Crystal record: Pb7SnS6Se2 (P2/m)

The starting structure is that of PbS (Fm-3m), with 1/4 of the S replaced by Se and 1/8 of the Pb replaced by Sn in one ordered arrangement.

Structure relaxed by HSE06 in the program VASP. Relaxed separately: r2SCAN (VASP) and the machine-learned potential MACE-MPA-0.

Computing times, on virtual CPUs of a shared Intel Xeon server
Method | k-points | One run
HSE06 (VASP) | 2×3×1 | 6 min on 8 CPUs
r2SCAN (VASP) | 3×6×2 | 5.4 min on 4 CPUs
LAK (VASP) | 3×6×2 | 14 min on 4 CPUs
TM (VASP) | 3×6×2 | 4.8 min on 4 CPUs
PBE0 (VASP) | 2×3×1 | 1.9 min on 12 CPUs
MACE-MPA-0 | n/a | under 1 s on 1 CPU
One run is the wall time to compute the 16-atom cell from scratch, at fixed geometry with those k-points, plus any analysis of its bands, orbitals and charges, which differs between methods. Semilocal runs correct the energies, forces and stresses of HSE06 (VASP) for a coarse k-mesh, and a single run's time leaves them out.

Spin-orbit coupling is left out of the properties listed below, though the crystal holds Pb. The formation energy's elemental references include the S8 molecule. The HSE06 k-mesh is coarse, which can put its gap about 0.1 eV off. A review of the runs doubts the band gap from PBE0 (VASP), as the k-points may have missed a band edge, or a crossing of bands.

The crystal is monoclinic (P2/m). Its primitive cell in POSCAR format:
Pb7SnS6Se2
1.0
0 -1.2798 7.2364
4.241 0 0
0 14.0775 0.0008
S Se Sn Pb
6 2 1 7
Direct
0.3748 0 0.6266
0.8775 0 0.121
0.6314 0.5 0.8808
0.6252 0 0.3734
0.3686 0.5 0.1192
0.1225 0 0.879
0.123 0.5 0.3705
0.877 0.5 0.6295
0 0.5 0
0.7484 0 0.7579
0.5 0.5 0.5
0.2516 0 0.2421
0.2569 0.5 0.7542
0 0 0.5
0.7431 0.5 0.2458
0.5 0 0

Sn has 6 S at 2.93 to 2.96 Å.

At 0 K, MACE-MPA-0 finds it unstable, with imaginary vibration at the zone centre (down to 53i cm⁻¹).

Property | HSE06 | r2SCAN | MACE-MPA-0
Band gap (eV) | 0.54 | 0.38 | n/a
Formation energy (eV/atom) | −0.532 | −0.634 | −0.528
Volume per atom (Å³) | 27.00 | 27.11 | 27.73
Bulk modulus (GPa) | n/a | n/a | 48

PBE0 typically makes a semiconductor's gap 0.5 eV too wide. The hybrid PBE0 in the program VASP disagrees on the band gap, giving 1.19 eV. PBEsol in the program VASP disagrees on the band gap, giving 0.00 eV.